Relaxed structures: HgZn3Te4

The amount of Al in HgZn3Te4 was varied, by putting it in place of one Zn atom (site 3 of 3) in cells of 32 and 16 atoms. In each cell the atoms and the lattice relaxed.

HgZn3Te4 (R3m), relaxed in r2SCAN+D4:
{"group": "R3m", "cell": {"a": 4.378, "c": 43.124}, "sites": [["Hg", "3a", 0, 0, 0.8734], ["Te", "3a", 0, 0, 0.0614], ["Te", "3a", 0, 0, 0.314], ["Te", "3a", 0, 0, 0.567], ["Te", "3a", 0, 0, 0.8086], ["Zn", "3a", 0, 0, 0.1226], ["Zn", "3a", 0, 0, 0.3751], ["Zn", "3a", 0, 0, 0.6279]]}

Al substituting for Zn (site 3 of 3) in HgZn3Te4 (R3m), 8.33% Al, relaxed in r2SCAN:
{"group": "R3m", "cell": {"a": 8.82, "c": 43.581}, "sites": [["Al", "3a", 0, 0, 0.3723], ["Hg", "3a", 0, 0, 0.1273], ["Hg", "9b", 0.1691, 0.3381, 0.4603], ["Te", "3a", 0, 0, 0.1917], ["Te", "3a", 0, 0, 0.4323], ["Te", "3a", 0, 0, 0.6855], ["Te", "3a", 0, 0, 0.939], ["Te", "9b", 0.001, 0.5005, 0.6857], ["Te", "9b", 0.1667, 0.3334, 0.525], ["Te", "9b", 0.1668, 0.3337, 0.2718], ["Te", "9b", 0.1675, 0.3349, 0.7662], ["Zn", "3a", 0, 0, 0.6244], ["Zn", "3a", 0, 0, 0.8778], ["Zn", "9b", 0.0049, 0.5025, 0.3729], ["Zn", "9b", 0.1669, 0.3338, 0.2107], ["Zn", "9b", 0.1674, 0.3347, 0.9573]]}

Al substituting for Zn (site 3 of 3) in HgZn3Te4 (R3m), 8.33% Al, relaxed in PBEsol:
{"group": "R3m", "cell": {"a": 8.763, "c": 43.09}, "sites": [["Al", "3a", 0, 0, 0.6277], ["Hg", "3a", 0, 0, 0.8725], ["Hg", "9b", 0.0054, 0.5027, 0.8732], ["Te", "3a", 0, 0, 0.061], ["Te", "3a", 0, 0, 0.3144], ["Te", "3a", 0, 0, 0.5669], ["Te", "3a", 0, 0, 0.8081], ["Te", "9b", 0.0001, 0.5, 0.8085], ["Te", "9b", 0.0005, 0.5003, 0.0615], ["Te", "9b", 0.0022, 0.5011, 0.5668], ["Te", "9b", 0.168, 0.336, 0.6476], ["Zn", "3a", 0, 0, 0.1224], ["Zn", "3a", 0, 0, 0.3757], ["Zn", "9b", 0.0007, 0.5003, 0.1227], ["Zn", "9b", 0.0013, 0.5007, 0.3762], ["Zn", "9b", 0.1692, 0.3383, 0.9605]]}

Al substituting for Zn (site 3 of 3) in HgZn3Te4 (R3m), 8.33% Al, relaxed in r2SCAN+D4:
{"group": "R3m", "cell": {"a": 8.782, "c": 43.381}, "sites": [["Al", "3a", 0, 0, 0.1279], ["Hg", "3a", 0, 0, 0.3725], ["Hg", "9b", 0.0049, 0.5024, 0.373], ["Te", "3a", 0, 0, 0.0677], ["Te", "3a", 0, 0, 0.3082], ["Te", "3a", 0, 0, 0.561], ["Te", "3a", 0, 0, 0.8145], ["Te", "9b", 0, 0.5, 0.3083], ["Te", "9b", 0.0004, 0.5002, 0.5615], ["Te", "9b", 0.0018, 0.5009, 0.0671], ["Te", "9b", 0.1674, 0.3348, 0.1477], ["Zn", "3a", 0, 0, 0.6222], ["Zn", "3a", 0, 0, 0.8756], ["Zn", "9b", 0.0005, 0.5003, 0.6226], ["Zn", "9b", 0.0014, 0.5007, 0.8761], ["Zn", "9b", 0.1691, 0.3381, 0.4605]]}

Al substituting for Zn (site 3 of 3) in HgZn3Te4 (R3m), 8.33% Al, relaxed in HSE06:
{"group": "R3m", "cell": {"a": 8.865, "c": 43.648}, "sites": [["Al", "3a", 0, 0, 0.3721], ["Hg", "3a", 0, 0, 0.1269], ["Hg", "9b", 0.1684, 0.3368, 0.4598], ["Te", "3a", 0, 0, 0.1913], ["Te", "3a", 0, 0, 0.4325], ["Te", "3a", 0, 0, 0.6859], ["Te", "3a", 0, 0, 0.9389], ["Te", "9b", 0.0002, 0.5001, 0.1911], ["Te", "9b", 0.0008, 0.5004, 0.6861], ["Te", "9b", 0.1669, 0.3337, 0.2718], ["Te", "9b", 0.1674, 0.3347, 0.767], ["Zn", "3a", 0, 0, 0.6245], ["Zn", "3a", 0, 0, 0.8773], ["Zn", "9b", 0.0048, 0.5024, 0.3733], ["Zn", "9b", 0.1669, 0.3338, 0.2104], ["Zn", "9b", 0.1673, 0.3346, 0.9574]]}

Al substituting for Zn (site 3 of 3) in HgZn3Te4 (R3m), 16.7% Al, relaxed in r2SCAN:
16
Lattice="2.2104 -3.8284 0 -4.4207 0 0 2.2104 1.2761 -29.215" pbc="T T T"
Te 2.21 -1.276 -28.311
Zn 0 0 -27.49
Te 0 0 -24.838
Hg 0 -2.552 -23.716
Te 0 -2.552 -20.881
Zn 2.21 -1.276 -20.074
Te 2.21 -1.276 -17.386
Zn 0 0 -16.602
Te 0 0 -13.877
Al 0 -2.552 -12.901
Te 0 -2.552 -10.32
Hg -2.21 -1.276 -8.949
Te -2.21 -1.276 -6.087
Zn 0 0 -5.247
Te 0 0 -2.59
Zn 0 -2.552 -1.754

Al substituting for Zn (site 3 of 3) in HgZn3Te4 (R3m), 16.7% Al, relaxed in PBEsol:
16
Lattice="2.204 -3.8174 0 -4.408 0 0 2.204 1.2725 -28.6478" pbc="T T T"
Te 2.204 -1.272 -27.772
Zn 0 0 -26.967
Te 0 0 -24.342
Hg 0 -2.545 -23.245
Te 0 -2.545 -20.44
Zn 2.204 -1.272 -19.668
Te 2.204 -1.272 -16.997
Zn 0 0 -16.259
Te 0 0 -13.546
Al 0 -2.545 -12.671
Te 0 -2.545 -10.055
Hg -2.204 -1.272 -8.821
Te -2.204 -1.272 -6.025
Zn 0 0 -5.205
Te 0 0 -2.577
Zn 0 -2.545 -1.755

Al substituting for Zn (site 3 of 3) in HgZn3Te4 (R3m), 16.7% Al, relaxed in r2SCAN+D4:
16
Lattice="2.2006 -3.8115 0 -4.4012 0 0 2.2006 1.2705 -29.079" pbc="T T T"
Te 2.201 -1.271 -28.18
Zn 0 0 -27.363
Te 0 0 -24.724
Hg 0 -2.541 -23.599
Te 0 -2.541 -20.778
Zn 2.201 -1.271 -19.979
Te 2.201 -1.271 -17.303
Zn 0 0 -16.522
Te 0 0 -13.813
Al 0 -2.541 -12.848
Te 0 -2.541 -10.273
Hg -2.201 -1.271 -8.908
Te -2.201 -1.271 -6.061
Zn 0 0 -5.225
Te 0 0 -2.579
Zn 0 -2.541 -1.748

Al substituting for Zn (site 3 of 3) in HgZn3Te4 (R3m), 16.7% Al, relaxed in HSE06:
16
Lattice="2.229 -3.8608 0 -4.4581 0 0 2.229 1.2869 -28.9908" pbc="T T T"
Te 2.229 -1.287 -28.099
Zn 0 0 -27.277
Te 0 0 -24.611
Hg 0 -2.574 -23.535
Te 0 -2.574 -20.697
Zn 2.229 -1.287 -19.89
Te 2.229 -1.287 -17.188
Zn 0 0 -16.411
Te 0 0 -13.675
Al 0 -2.574 -12.826
Te 0 -2.574 -10.196
Hg -2.229 -1.287 -8.962
Te -2.229 -1.287 -6.129
Zn 0 0 -5.283
Te 0 0 -2.616
Zn 0 -2.574 -1.777
